AuAgInSn (Pmm2)

AuAgInSn was built from AuCuSn2 (Pmma; itself made from SnCu by substitution) by replacing Cu by Ag, then making a 1 + 1 superlattice of Sn and In (100) planes ({0001} on the underlying hexagonal axes).

How was it computed?
VASP relaxed the cell in PBEsol, with PBE PAW potentials (Ag, In_d, Sn_d, Au), a 450 eV cutoff, Gaussian smearing of 0.1 eV. A copy was also relaxed with the machine-learned potential MACE-MPA-0.

Computing times, on virtual CPUs of a shared server
Method | k-points | One run
PBEsol (VASP) | 8×6×5 | 2.3 min on 2 CPUs
LAK (VASP) | 8×6×5 | 6 min on 4 CPUs
MACE-MPA-0 | n/a | under 1 s on 1 CPU
One run is the wall time to compute the 8-atom cell from scratch, at fixed geometry with those k-points, plus any analysis of its bands, orbitals and charges, which differs between methods.

The density of states is a broadened average over interpolated bands, and can be 20% or more from the value at the Fermi level itself.

Where are the atoms?
data_AuAgInSn
_symmetry_space_group_name_H-M 'Pmm2'
_symmetry_Int_Tables_number 25
_cell_length_a 4.215
_cell_length_b 5.594
_cell_length_c 7.483
_cell_angle_alpha 90
_cell_angle_beta 90
_cell_angle_gamma 90
loop_
_atom_site_label
_atom_site_fract_x
_atom_site_fract_y
_atom_site_fract_z
Ag1 0.5 0.2494 0.4994
In1 0 0 0.6721
Sn1 0.5 0.5 0.8299
In2 0.5 0 0.1703
Sn2 0 0.5 0.3281
Au1 0 0.2496 0.0004

What is known of its stability?
At 0 K, MACE-MPA-0 finds no imaginary vibration in a supercell of 32 atoms.

What does the calculation predict?
Formation energy (eV/atom): PBEsol gives −0.116, MACE-MPA-0 gives −0.094
Volume per atom (Å³): PBEsol gives 22.05, MACE-MPA-0 gives 23.48
Bulk modulus (GPa): MACE-MPA-0 gives 45
Density of states within 0.4 eV of E_F (states/eV per atom): PBEsol gives 0.34

It has no band gap in PBEsol.